Relaxed structures: PtNiGe2

A uniaxial stress strained PtNiGe2 along [001]. Positive strain is tensile. Indices refer to the conventional cell of the ordered crystal (Pmc21). The atoms and the rest of the lattice relaxed, so that the only stress is the imposed one.

PtNiGe2 (Pmc21), relaxed in PBE (VASP):
{"group": "Pmc2_1", "cell": {"a": 3.608, "b": 6.077, "c": 5.584}, "sites": [["Ge", "2a", 0, 0.3173, 0.1842], ["Ge", "2b", 0.5, 0.1418, 0.8096], ["Ni", "2a", 0, 0.0515, 0.5047], ["Pt", "2b", 0.5, 0.4332, 0.5015]]}

PtNiGe2 (Pmc21), -2% uniaxial strain along [001], relaxed in PBE (VASP):
{"group": "Pmc2_1", "cell": {"a": 3.639, "b": 6.121, "c": 5.472}, "sites": [["Ge", "2a", 0, 0.3177, 0.1839], ["Ge", "2b", 0.5, 0.1397, 0.8087], ["Ni", "2a", 0, 0.0503, 0.5055], ["Pt", "2b", 0.5, 0.4345, 0.5018]]}

PtNiGe2 (Pmc21), -1% uniaxial strain along [001], relaxed in PBE (VASP):
{"group": "Pmc2_1", "cell": {"a": 3.623, "b": 6.1, "c": 5.528}, "sites": [["Ge", "2a", 0, 0.3175, 0.184], ["Ge", "2b", 0.5, 0.1409, 0.8092], ["Ni", "2a", 0, 0.051, 0.5051], ["Pt", "2b", 0.5, 0.4338, 0.5017]]}

PtNiGe2 (Pmc21), +1% uniaxial strain along [001], relaxed in PBE (VASP):
{"group": "Pmc2_1", "cell": {"a": 3.592, "b": 6.055, "c": 5.64}, "sites": [["Ge", "2a", 0, 0.3172, 0.1845], ["Ge", "2b", 0.5, 0.1429, 0.8099], ["Ni", "2a", 0, 0.0521, 0.5044], ["Pt", "2b", 0.5, 0.4326, 0.5012]]}

PtNiGe2 (Pmc21), +2% uniaxial strain along [001], relaxed in PBE (VASP):
{"group": "Pmc2_1", "cell": {"a": 3.577, "b": 6.033, "c": 5.695}, "sites": [["Ge", "2a", 0, 0.3169, 0.1848], ["Ge", "2b", 0.5, 0.1439, 0.81], ["Ni", "2a", 0, 0.0525, 0.5043], ["Pt", "2b", 0.5, 0.432, 0.5009]]}

PtNiGe2 (Pmc21), +2% uniaxial strain along [001], other dimensions held, relaxed in PBE (VASP):
{"group": "Pmc2_1", "cell": {"a": 3.608, "b": 6.077, "c": 5.695}, "sites": [["Ge", "2a", 0, 0.3178, 0.1859], ["Ge", "2b", 0.5, 0.1436, 0.8088], ["Ni", "2a", 0, 0.0511, 0.5032], ["Pt", "2b", 0.5, 0.4328, 0.5021]]}
